Computed properties of YAl2GaN4 (I4/mmm)

This crystal was modelled from YSc2GaN4 (I4/mmm; itself made from YSc3N4 by substitution) by replacing Sc by Al.

How was it computed?
VASP relaxed the cell in PBE, with PBE PAW potentials (N, Al, Ga_d, Y_sv), a 520 eV cutoff, Gaussian smearing of 0.1 eV. That geometry also served for the hybrid HSE06 (our DFT code). A copy was also relaxed with the machine-learned potential MACE-MPA-0.

Computing times, on virtual CPUs of a shared Intel Xeon (Granite Rapids) server
Method | k-points | One run
PBE (VASP) | 10×10×10 | not given
r2SCAN (our DFT code) | 10×10×10 | 31 s on 1 CPU
HSE06 (our DFT code) | 6×6×6 | 1.9 min on 2 CPUs
MACE-MPA-0 | n/a | under 1 s on 1 CPU
One run is the wall time to compute the 8-atom cell from scratch, at fixed geometry with those k-points, plus any analysis of its bands, orbitals and charges, which differs between methods.

A machine-learned potential finds that this structure, once disturbed, distorts and gains at least 288 meV per atom.

Where are the atoms?
{"space_group": "I4/mmm (No. 139)", "abc_angstrom": [4.554, 4.554, 8.325], "angles": [90, 90, 90], "sites": [["N", "4c", 0, 0.5, 0], ["N", "4e", 0, 0, 0.2682], ["Al", "4d", 0, 0.5, 0.25], ["Ga", "2b", 0, 0, 0.5], ["Y", "2a", 0, 0, 0]]}

What is known of its stability?
At 0 K, MACE-MPA-0 finds it unstable, with imaginary vibration at the zone centre (down to 282i cm⁻¹).

What does the calculation predict?
Property | Method and value
Band gap (eV) | PBE gives 1.50, HSE06 gives 2.69
Formation energy (eV/atom) | PBE gives −0.771, MACE-MPA-0 gives −0.800
Volume per atom (Å³) | PBE gives 10.79, MACE-MPA-0 gives 10.87
Harmonic-mean electron mass (m_e) | PBE gives 0.196
Harmonic-mean hole mass (m_e) | PBE gives 0.41

In PBE the gap is direct; the valence edge is mainly N p; the conduction edge is mainly Al s and N s.